Orthorhombic Ta2NbSi from first principles

This crystal was modelled from Nb3Si (Pm-3n) by replacing 66.7% of the Nb by Ta in an ordered pattern.

Our DFT code relaxed the cell in r2SCAN, with our DFT code's soft PAW datasets, plane waves to 500 eV, Gaussian smearing of 0.1 eV. A copy was also relaxed with the hybrid HSE06 (our DFT code), the machine-learned potential PET-MAD-S 1.6 and TM (VASP).

Computing times, on virtual CPUs of a shared AMD EPYC server
Method | k-points | One run
r2SCAN (our DFT code) | 8×8×8 | 80 s on 1 CPU
TM (VASP) | 8×8×8 | not given
r2SCAN+D3(BJ)-ATM+SOC (our DFT code) | 8×8×8 | 1.7 min on 2 CPUs
HSE06 (our DFT code) | 7×7×7 | 73 s on 6 CPUs
HSE12s (our DFT code) | 7×7×7 | 75 s on 6 CPUs
PET-MAD-S 1.6 | n/a | under 1 s on 1 CPU
One run is the wall time to compute the 8-atom cell from scratch, at fixed geometry with those k-points, plus any analysis of its bands, orbitals and charges, which differs between methods.

HSE06 tends to make a metal's bands too wide and its moments too large, so a GGA is often nearer to measurement. TM is Tao and Mo's meta-GGA, which comes from an expansion of the density matrix. The density of states is a broadened average over interpolated bands, and can be 20% or more from the value at the Fermi level itself.

The crystal is orthorhombic (Ama2). Its primitive cell in JSON:
{"lattice_angstrom": [[5.1437, 0.0, 0.0], [0.0, 5.0766, -0.0004], [0.0, -0.0004, 5.0766]], "species": ["Si", "Si", "Ta", "Ta", "Ta", "Ta", "Nb", "Nb"], "fractional": [[0.0, 0.9998, 0.0], [0.5, 0.5, 0.5002], [0.25, 0.9994, 0.5006], [0.75, 0.9994, 0.5006], [0.5, 0.7535, 0.9994], [0.0, 0.5006, 0.7465], [0.5, 0.2469, 0.9995], [0.0, 0.5005, 0.2531]]}

Formation energy (eV/atom): r2SCAN gives −0.334, HSE06 gives −0.373, PET-MAD-S 1.6 gives −0.345, TM gives −0.382
Volume per atom (Å³): r2SCAN gives 16.57, HSE06 gives 16.55, PET-MAD-S 1.6 gives 16.67, TM gives 16.42
Bulk modulus (GPa): PET-MAD-S 1.6 gives 160
Density of states within 0.4 eV of E_F (states/eV per atom): r2SCAN gives 0.92, HSE06 gives 0.77, TM gives 0.96

It has no band gap in r2SCAN, and the states at the Fermi level are mainly Ta d and Nb d. It has none in HSE06 or HSE12s either.

At 0 K, r2SCAN finds it unstable, with imaginary vibration at the zone centre (down to 42i cm⁻¹).